Pd5AuC2 (C2)

This crystal was built from Ni3C (R-3c) by replacing 83.3% of the Ni by Pd in an ordered pattern, then replacing Ni by Au.

Method
We optimised the atoms and lattice with plane-wave r2SCAN in our DFT code, keeping the symmetry. For comparison we relaxed it with the hybrid HSE06 (our DFT code), PBEsol (our DFT code) and the machine-learned potential MACE-MPA-0.

Computing times, on virtual CPUs of a shared AMD EPYC server
Method | k-points | One run
r2SCAN (our DFT code) | 9×9×9 | 4 min on 1 CPU
r2SCAN (VASP) | 9×9×9 | not given
PBEsol (our DFT code) | 9×9×9 | 2.2 min on 1 CPU
r2SCAN-L (VASP) | 9×9×9 | not given
r2SCAN+rVV10 (our DFT code) | 9×9×9 | 2.3 min on 1 CPU
HSE03 (our DFT code) | 7×7×7 | 98 s on 6 CPUs
HSE06 (our DFT code) | 7×7×7 | 95 s on 6 CPUs
MACE-MPA-0 | n/a | under 1 s on 1 CPU
One run is the wall time to compute the 8-atom cell from scratch, at fixed geometry with those k-points, plus any analysis of its bands, orbitals and charges, which differs between methods.

The formation energy's elemental references include diamond-cubic C. HSE06 tends to make a metal's bands too wide and its moments too large, so a GGA is often nearer to measurement. The density of states is a broadened average over interpolated bands, and can be 20% or more from the value at the Fermi level itself.

Properties
Method | Formation energy (eV/atom) | Volume per atom (Å³) | Bulk modulus (GPa) | Density of states at E_F (states/eV per atom)
r2SCAN | 0.245 | 13.54 | n/a | 0.31
HSE06 | 0.197 | 13.44 | n/a | 0.24
PBEsol | 0.237 | 13.16 | n/a | 0.33
MACE-MPA-0 | 0.335 | 13.84 | 128 | n/a

It has no band gap in r2SCAN. It has none in HSE03 or HSE06 either.

Stability
At 0 K, MACE-MPA-0 finds no imaginary vibration in a supercell of 64 atoms. In r2SCAN it is unstable against its elements.

Structure
The crystal is monoclinic (C2). Its primitive cell in extended XYZ format, in Å:
8
Lattice="2.616 1.411 4.7541 -2.5638 1.4802 4.7031 0.0861 -2.971 4.7541" pbc="T T T"
C 0.028 0.011 7.052
C -2.499 1.469 4.756
Pd -0.756 -1.493 5.915
Pd 0.903 1.402 8.299
Pd 1.77 -0.03 5.945
Pd -1.646 -0.047 8.264
Pd -0.816 1.467 5.904
Au 0.936 -1.578 8.307